Computed properties of Li2HgGa2As (P3m1)

This crystal was built from Li2InGa2As (P3m1; itself made from LiGaGe by substitution) by replacing In by Hg.

Method
The geometry is from PBEsol (VASP, 520 eV cutoff) under symmetry constraints. Values from the machine-learned potential PET-OMAD-S follow a separate relaxation.

Computing times, on virtual CPUs of a shared server
Method | k-points | One run
PBEsol (VASP) | 10×10×5 | 4.1 min on 1 CPU
r2SCAN+rVV10 (VASP) | 10×10×5 | 6.3 min on 4 CPUs
PET-OMAD-S | n/a | 1.3 s on 1 CPU
One run is the wall time to compute the 6-atom cell from scratch, at fixed geometry with those k-points, plus any analysis of its bands, orbitals and charges, which differs between methods.

The density of states is a broadened average over interpolated bands, and can be 20% or more from the value at the Fermi level itself.

Properties
Property | PBEsol | PET-OMAD-S
Formation energy (eV/atom) | −0.287 | −0.289
Volume per atom (Å³) | 18.75 | 18.79
Density of states at E_F (states/eV per atom) | 0.19 | n/a

It has no band gap in PBEsol.

Stability
At 0 K, PET-OMAD-S finds almost no stiffness against one strain.

Structure
The crystal is trigonal (P3m1). Its primitive cell in JSON:
{"lattice_angstrom": [[2.1385, -3.704, 0.0], [-4.277, 0.0, 0.0], [0.0, 0.0, -7.103]], "species": ["Li", "Li", "Ga", "Ga", "As", "Hg"], "fractional": [[0.0, 0.0, 0.2137], [0.0, 0.0, 0.7725], [0.6667, 0.3333, 0.4338], [0.3333, 0.6667, 0.9455], [0.3333, 0.6667, 0.5815], [0.6667, 0.3333, 0.0531]]}